Relaxed structures: Mn2NCl

In Mn2NCl, every Mn atom was replaced by Ni or Zn. Each began in the structure of Mn2NCl, and the atoms and the lattice relaxed within its symmetry.

Zn2NCl (P-4m2), held on the lattice of Mn2NCl, relaxed in PBEsol (VASP):
{"group": "P-4m2", "cell": {"a": 3.166, "c": 5.67}, "sites": [["Cl", "1c", 0.5, 0.5, 0.5], ["N", "1b", 0.5, 0.5, 0], ["Zn", "2g", 0, 0.5, 0.8258]]}
